Relaxed structures: NiTe2

Films of NiTe2 with (10-10) faces were cut to different thicknesses. Each has the bulk's composition, and bare surfaces. The in-plane lattice was held at the bulk's, and all atoms relaxed.

NiTe2 (P-3m1), relaxed in PBE (VASP):
{"group": "P-3m1", "cell": {"a": 3.886, "c": 5.332}, "sites": [["Ni", "1a", 0, 0, 0], ["Te", "2d", "1/3", "2/3", 0.2458]]}

NiTe2 (P-3m1), relaxed in PBEsol (SIESTA):
{"group": "P-3m1", "cell": {"a": 3.851, "c": 5.234}, "sites": [["Ni", "1a", 0, 0, 0], ["Te", "2d", "1/3", "2/3", 0.2527]]}

The (10-10) surface of NiTe2 (P-3m1), 6.7 Å film, relaxed in PBE (VASP):
6
Lattice="3.8857 0 0 0 5.3328 0 0 0 18.5421" pbc="T T F"
Te 0 1.293 6.648
Ni 1.943 0.096 7.746
Te 0 3.967 8.414
Te 1.943 1.366 10.128
Ni 0 5.237 10.796
Te 1.943 4.04 11.894

The (10-10) surface of NiTe2 (P-3m1), 6.7 Å film, relaxed in PBEsol (SIESTA):
6
Lattice="3.8503 0 0 0 5.2312 0 0 0 18.5421" pbc="T T F"
Te 0 1.245 6.647
Ni 1.925 0.051 7.783
Te 0 3.811 8.46
Te 1.925 1.42 10.083
Ni 0 5.18 10.759
Te 1.925 3.986 11.895

The (10-10) surface of NiTe2 (P-3m1), 10.0 Å film, relaxed in PBE (VASP):
9
Lattice="3.8857 0 0 0 5.3328 0 0 0 21.8673" pbc="T T F"
Te 0 1.586 6.572
Ni 1.943 0.332 7.617
Te 0 4.163 8.272
Te 1.943 1.333 10.002
Ni 0 0 10.934
Te 1.943 4 11.865
Te 0 1.17 13.595
Ni 1.943 5.001 14.25
Te 0 3.747 15.295

The (10-10) surface of NiTe2 (P-3m1), 10.0 Å film, relaxed in PBEsol (SIESTA):
9
Lattice="3.8503 0 0 0 5.2312 0 0 0 21.8673" pbc="T T F"
Te 0 1.454 6.591
Ni 1.925 0.206 7.669
Te 0 3.957 8.405
Te 1.925 1.333 9.978
Ni 0 0 10.934
Te 1.925 3.898 11.889
Te 0 1.275 13.463
Ni 1.925 5.026 14.198
Te 0 3.777 15.276

The (10-10) surface of NiTe2 (P-3m1), 13.3 Å film, relaxed in PBE (VASP):
12
Lattice="3.8857 0 0 0 5.3328 0 0 0 25.1926" pbc="T T F"
Te 0 1.561 6.594
Ni 1.943 0.333 7.637
Te 0 4.187 8.38
Te 1.943 1.441 9.945
Ni 0 0.108 10.923
Te 1.943 4.066 11.88
Te 0 1.267 13.312
Ni 1.943 5.225 14.27
Te 0 3.892 15.247
Te 1.943 1.146 16.812
Ni 0 5 17.555
Te 1.943 3.772 18.599

The (10-10) surface of NiTe2 (P-3m1), 13.3 Å film, relaxed in PBEsol (SIESTA):
12
Lattice="3.8503 0 0 0 5.2312 0 0 0 25.1926" pbc="T T F"
Te 0 1.425 6.632
Ni 1.925 0.203 7.702
Te 0 3.984 8.519
Te 1.925 1.402 9.944
Ni 0 0.07 10.937
Te 1.925 3.939 11.934
Te 0 1.293 13.258
Ni 1.925 5.161 14.256
Te 0 3.829 15.248
Te 1.925 1.247 16.673
Ni 0 5.028 17.491
Te 1.925 3.806 18.56

The (10-10) surface of NiTe2 (P-3m1), 16.6 Å film, relaxed in PBE (VASP):
15
Lattice="3.8857 0 0 0 5.3328 0 0 0 28.5179" pbc="T T F"
Te 0 1.569 6.56
Ni 1.943 0.353 7.625
Te 0 4.211 8.374
Te 1.943 1.476 9.921
Ni 0 0.158 10.902
Te 1.943 4.131 11.897
Te 0 1.363 13.242
Ni 1.943 0 14.259
Te 0 3.969 15.275
Te 1.943 1.202 16.621
Ni 0 5.174 17.616
Te 1.943 3.857 18.597
Te 0 1.121 20.144
Ni 1.943 4.98 20.893
Te 0 3.763 21.958

The (10-10) surface of NiTe2 (P-3m1), 16.6 Å film, relaxed in PBEsol (SIESTA):
15
Lattice="3.8503 0 0 0 5.2312 0 0 0 28.5179" pbc="T T F"
Te 0 1.381 6.613
Ni 1.925 0.174 7.709
Te 0 3.958 8.528
Te 1.925 1.398 9.935
Ni 0 0.074 10.929
Te 1.925 3.962 11.966
Te 0 1.345 13.209
Ni 1.925 0 14.259
Te 0 3.886 15.309
Te 1.925 1.269 16.552
Ni 0 5.157 17.589
Te 1.925 3.833 18.583
Te 0 1.273 19.99
Ni 1.925 5.058 20.809
Te 0 3.85 21.905
